Relaxed structures: BaMg2Bi2

In BaMg2Bi2, one Bi atom in 12 was replaced by Ge, Se or Sn. All runs used one cell of 30 atoms, in which the atoms and the lattice relaxed.

Ge substituting for Bi in BaMg2Bi2 (P-3m1), 1 in 12, relaxed in PBEsol (VASP):
{"group": "P31m", "cell": {"a": 8.358, "c": 16.253}, "sites": [["Ba", "3c", 0, 0.6669, 0.4984], ["Ba", "3c", 0, 0.6766, 0.0061], ["Bi", "1a", 0, 0, 0.6316], ["Bi", "2b", "1/3", "2/3", 0.1316], ["Bi", "2b", "1/3", "2/3", 0.6309], ["Bi", "3c", 0, 0.3312, 0.3679], ["Bi", "3c", 0, 0.3357, 0.8717], ["Ge", "1a", 0, 0, 0.1296], ["Mg", "1a", 0, 0, 0.3002], ["Mg", "1a", 0, 0, 0.8138], ["Mg", "2b", "1/3", "2/3", 0.3104], ["Mg", "2b", "1/3", "2/3", 0.8134], ["Mg", "3c", 0, 0.311, 0.1833], ["Mg", "3c", 0, 0.3337, 0.69]]}

Se substituting for Bi in BaMg2Bi2 (P-3m1), 1 in 12, relaxed in PBEsol (VASP):
{"group": "P31m", "cell": {"a": 8.387, "c": 16.205}, "sites": [["Ba", "3c", 0, 0.6657, 0.4991], ["Ba", "3c", 0, 0.6728, 0.001], ["Bi", "1a", 0, 0, 0.6308], ["Bi", "2b", "1/3", "2/3", 0.129], ["Bi", "2b", "1/3", "2/3", 0.6305], ["Bi", "3c", 0, 0.3313, 0.3664], ["Bi", "3c", 0, 0.3355, 0.8714], ["Mg", "1a", 0, 0, 0.3116], ["Mg", "1a", 0, 0, 0.8131], ["Mg", "2b", "1/3", "2/3", 0.3109], ["Mg", "2b", "1/3", "2/3", 0.813], ["Mg", "3c", 0, 0.328, 0.1862], ["Mg", "3c", 0, 0.3333, 0.6884], ["Se", "1a", 0, 0, 0.1402]]}

Sn substituting for Bi in BaMg2Bi2 (P-3m1), 1 in 12, relaxed in PBEsol (VASP):
{"group": "P31m", "cell": {"a": 8.396, "c": 16.308}, "sites": [["Ba", "3c", 0, 0.3312, 0.9974], ["Ba", "3c", 0, 0.3325, 0.5007], ["Bi", "1a", 0, 0, 0.3687], ["Bi", "2b", "1/3", "2/3", 0.3695], ["Bi", "2b", "1/3", "2/3", 0.8681], ["Bi", "3c", 0, 0.6659, 0.13], ["Bi", "3c", 0, 0.6672, 0.6303], ["Mg", "1a", 0, 0, 0.1871], ["Mg", "1a", 0, 0, 0.6939], ["Mg", "2b", "1/3", "2/3", 0.1878], ["Mg", "2b", "1/3", "2/3", 0.6885], ["Mg", "3c", 0, 0.6663, 0.3112], ["Mg", "3c", 0, 0.6763, 0.8139], ["Sn", "1a", 0, 0, 0.8719]]}
